Relaxed structures: VMn2Al5

In VMn2Al5, every V atom was replaced by Cr or Mo. Each began in the structure of VMn2Al5, and the atoms and the lattice relaxed within its symmetry.

CrMn2Al5 (I4/mmm), spin-polarized, relaxed in r2SCAN (VASP) (doubtful):
{"group": "I4/mmm", "cell": {"a": 3.861, "c": 15.363}, "sites": [["Al", "2b", 0, 0, 0.5], ["Al", "8g", 0, 0.5, 0.1304], ["Cr", "2a", 0, 0, 0], ["Mn", "4e", 0, 0, 0.2452]]}

CrMn2Al5 (I4/mmm), spin-polarized, relaxed in HSE06 (our DFT code) (doubtful):
{"group": "I4/mmm", "cell": {"a": 3.923, "c": 15.67}, "sites": [["Al", "2b", 0, 0, 0.5], ["Al", "8g", 0, 0.5, 0.1282], ["Cr", "2a", 0, 0, 0], ["Mn", "4e", 0, 0, 0.2467]]}

MoMn2Al5 (I4/mmm), spin-polarized, relaxed in HSE06 (our DFT code) (doubtful):
{"group": "I4/mmm", "cell": {"a": 3.823, "c": 16.178}, "sites": [["Al", "2b", 0, 0, 0.5], ["Al", "8g", 0, 0.5, 0.1296], ["Mn", "4e", 0, 0, 0.2505], ["Mo", "2a", 0, 0, 0]]}
